Relaxed structures: MgRh2Ni

One point defect at a time was put into MgRh2Ni: Rh vacancy (site 2 of 2); N interstitial. The perfect cell has 32 atoms. Its lattice was held, and the atoms relaxed.

A neutral Rh vacancy (site 2 of 2) in MgRh2Ni (I-4m2), 32-atom cell, relaxed in r2SCAN:
{"group": "P-4m2", "cell": {"a": 7.49, "c": 7.637}, "sites": [["Mg", "4j", 0, 0.228, 0.2726], ["Mg", "4k", 0.2557, 0.5, 0.7571], ["Ni", "1a", 0, 0, 0], ["Ni", "1b", 0.5, 0.5, 0], ["Ni", "2g", 0, 0.5, 0.009], ["Ni", "4i", 0.2604, 0.2604, 0.5], ["Rh", "1c", 0.5, 0.5, 0.5], ["Rh", "2g", 0, 0.5, 0.5016], ["Rh", "4h", 0.2454, 0.2454, 0], ["Rh", "4j", 0, 0.2607, 0.7462], ["Rh", "4k", 0.2431, 0.5, 0.248]]}

A neutral Rh vacancy (site 2 of 2) in MgRh2Ni (I-4m2), 32-atom cell, relaxed in PBEsol:
{"group": "P-4m2", "cell": {"a": 7.478, "c": 7.574}, "sites": [["Mg", "4j", 0, 0.227, 0.2738], ["Mg", "4k", 0.2558, 0.5, 0.7568], ["Ni", "1a", 0, 0, 0], ["Ni", "1b", 0.5, 0.5, 0], ["Ni", "2g", 0, 0.5, 0.0088], ["Ni", "4i", 0.2604, 0.2604, 0.5], ["Rh", "1c", 0.5, 0.5, 0.5], ["Rh", "2g", 0, 0.5, 0.5012], ["Rh", "4h", 0.2454, 0.2454, 0], ["Rh", "4j", 0, 0.2615, 0.747], ["Rh", "4k", 0.2432, 0.5, 0.2479]]}

A neutral Rh vacancy (site 2 of 2) in MgRh2Ni (I-4m2), 32-atom cell, relaxed in r2SCAN+rVV10:
{"group": "P-4m2", "cell": {"a": 7.463, "c": 7.612}, "sites": [["Mg", "4j", 0, 0.228, 0.2729], ["Mg", "4k", 0.2555, 0.5, 0.7571], ["Ni", "1a", 0, 0, 0], ["Ni", "1b", 0.5, 0.5, 0], ["Ni", "2g", 0, 0.5, 0.0088], ["Ni", "4i", 0.2602, 0.2602, 0.5], ["Rh", "1c", 0.5, 0.5, 0.5], ["Rh", "2g", 0, 0.5, 0.5015], ["Rh", "4h", 0.2454, 0.2454, 0], ["Rh", "4j", 0, 0.2603, 0.7459], ["Rh", "4k", 0.2433, 0.5, 0.2479]]}

A neutral N interstitial in MgRh2Ni (I-4m2), 32-atom cell, relaxed in r2SCAN:
33
Lattice="0 -7.4898 0 -7.4898 0 0 0 0 -7.6373" pbc="T T T"
Mg -7.478 -7.48 -7.635
Mg -3.756 -7.48 -7.635
Rh -5.617 -5.617 -7.628
Rh -1.872 -5.617 -7.581
Mg -7.478 -3.755 -7.635
Mg -3.756 -3.755 -7.635
Rh -1.872 -1.872 -7.484
Ni -5.617 -7.483 -5.731
Ni -1.872 -7.463 -5.706
Rh -7.486 -5.617 -5.744
Rh -3.749 -5.617 -5.744
Ni -5.617 -3.752 -5.731
Ni -1.872 -3.772 -5.706
Rh -7.408 -1.872 -5.709
Rh -3.827 -1.872 -5.709
Mg -1.872 -5.617 -3.857
Mg -1.872 -1.872 -3.93
Rh -7.455 -7.466 -3.848
Rh -3.78 -7.466 -3.848
Mg -5.617 -5.617 -3.849
Rh -7.455 -3.769 -3.848
Rh -3.78 -3.769 -3.848
Mg -5.617 -1.872 -3.771
Rh -5.617 -7.467 -1.919
Rh -1.872 -7.362 -1.918
Ni -7.448 -5.617 -1.942
Ni -3.787 -5.617 -1.942
Rh -1.872 -3.873 -1.918
Rh -5.617 -3.768 -1.919
Ni -3.731 -1.872 -1.922
Ni -0.014 -1.872 -1.922
N -1.872 -1.872 -1.77
Rh -5.617 -1.872 -0.037

A neutral N interstitial in MgRh2Ni (I-4m2), 32-atom cell, relaxed in PBEsol:
33
Lattice="0 -7.4783 0 -7.4783 0 0 0 0 -7.5739" pbc="T T T"
Mg -7.469 -7.469 -7.573
Mg -3.748 -7.469 -7.573
Rh -5.609 -5.609 -7.569
Mg -7.469 -3.748 -7.573
Mg -3.748 -3.748 -7.573
Rh -1.87 -5.609 -7.524
Rh -1.87 -1.87 -7.413
Ni -5.609 -7.468 -5.686
Ni -1.87 -7.45 -5.661
Rh -7.472 -5.609 -5.696
Rh -3.745 -5.609 -5.696
Ni -1.87 -3.768 -5.661
Ni -5.609 -3.749 -5.686
Rh -7.395 -1.87 -5.663
Rh -3.822 -1.87 -5.663
Mg -1.87 -1.87 -3.904
Rh -7.444 -7.455 -3.816
Rh -3.773 -7.455 -3.816
Mg -5.609 -5.609 -3.811
Mg -1.87 -5.609 -3.823
Rh -7.444 -3.762 -3.816
Rh -3.773 -3.762 -3.816
Mg -5.609 -1.87 -3.744
Rh -5.609 -7.461 -1.901
Rh -1.87 -7.368 -1.904
Ni -7.442 -5.609 -1.92
Ni -3.775 -5.609 -1.92
Rh -5.609 -3.757 -1.901
Rh -1.87 -3.85 -1.904
Ni -3.733 -1.87 -1.904
Ni -0.007 -1.87 -1.904
N -1.87 -1.87 -1.75
Rh -5.609 -1.87 -0.032

A neutral N interstitial in MgRh2Ni (I-4m2), 32-atom cell, relaxed in r2SCAN+rVV10:
33
Lattice="0 -7.4631 0 -7.4631 0 0 0 0 -7.6122" pbc="T T T"
Mg -7.453 -7.454 -7.61
Mg -3.742 -7.454 -7.61
Rh -5.597 -5.597 -7.604
Rh -1.866 -5.597 -7.555
Mg -7.453 -3.74 -7.61
Mg -3.742 -3.74 -7.61
Rh -1.866 -1.866 -7.462
Ni -5.597 -7.456 -5.713
Ni -1.866 -7.438 -5.686
Rh -7.458 -5.597 -5.725
Rh -3.736 -5.597 -5.725
Ni -1.866 -3.757 -5.686
Ni -5.597 -3.739 -5.713
Rh -7.383 -1.866 -5.69
Rh -3.811 -1.866 -5.69
Mg -1.866 -1.866 -3.917
Rh -7.428 -7.44 -3.833
Rh -3.766 -7.44 -3.833
Mg -5.597 -5.597 -3.836
Mg -1.866 -5.597 -3.847
Rh -7.428 -3.755 -3.833
Rh -3.766 -3.755 -3.833
Mg -5.597 -1.866 -3.761
Rh -5.597 -7.441 -1.911
Rh -1.866 -7.332 -1.912
Ni -7.42 -5.597 -1.934
Ni -3.774 -5.597 -1.934
Rh -1.866 -3.862 -1.912
Rh -5.597 -3.754 -1.911
Ni -3.722 -1.866 -1.916
Ni -0.009 -1.866 -1.916
N -1.866 -1.866 -1.771
Rh -5.597 -1.866 -0.035
